Orthorhombic Li5AgCu from first principles

This crystal was derived from Ag6Cu (Immm) by replacing 83.3% of the Ag by Au in an ordered pattern, then replacing Au by Li.

Method
We optimised the atoms and lattice with plane-wave PBEsol, keeping the symmetry. For comparison we relaxed it with the hybrid HSE06, the machine-learned potential MACE-MPA-0 and r2SCAN.

Computing times, on virtual CPUs of a shared Intel Xeon server
Method | k-points | One run
PBEsol | 12×12×12 | 3.7 min on 1 CPU
r2SCAN | 12×12×12 | 3.1 min on 1 CPU
HISS | 10×10×10 | 97 s on 12 CPUs
HSE06 | 10×10×10 | 1.9 min on 12 CPUs
MACE-MPA-0 | n/a | under 1 s on 1 CPU
One run is the wall time to compute the 7-atom cell from scratch, at fixed geometry with those k-points, plus any analysis of its bands, orbitals and charges, which differs between methods.

HSE06 tends to make a metal's bands too wide and its moments too large, so a GGA is often nearer to measurement. The density of states is a broadened average over interpolated bands, and can be 20% or more from the value at the Fermi level itself.

Structure
data_Li5AgCu
_symmetry_space_group_name_H-M 'Imm2'
_symmetry_Int_Tables_number 44
_cell_length_a 2.759
_cell_length_b 3.97
_cell_length_c 19.583
_cell_angle_alpha 90
_cell_angle_beta 90
_cell_angle_gamma 90
loop_
_atom_site_label
_atom_site_fract_x
_atom_site_fract_y
_atom_site_fract_z
Cu1 0 0 0.9987
Li1 0 0 0.8603
Li2 0 0 0.1387
Li3 0 0 0.7218
Ag1 0 0 0.2881
Li4 0 0 0.5598
Li5 0 0 0.4326

Stability
At 0 K, PBEsol finds no imaginary vibration at the zone centre, though MACE-MPA-0 finds it unstable, with imaginary vibration in a supercell of 56 atoms (down to 55i cm⁻¹).

Properties
Property | PBEsol | HSE06 | MACE-MPA-0 | r2SCAN
Formation energy (eV/atom) | −0.039 | −0.055 | −0.071 | −0.024
Volume per atom (Å³) | 15.32 | 16.33 | 16.21 | 15.77
Bulk modulus (GPa) | n/a | n/a | 26 | n/a
Density of states at E_F (states/eV per atom) | 0.36 | 0.30 | n/a | 0.34
Highest phonon at Γ (cm⁻¹) | 408 | n/a | 371 | 403

It has no band gap in PBEsol, and the states at the Fermi level are mainly Li s and Li p. It has none in HISS or HSE06 either.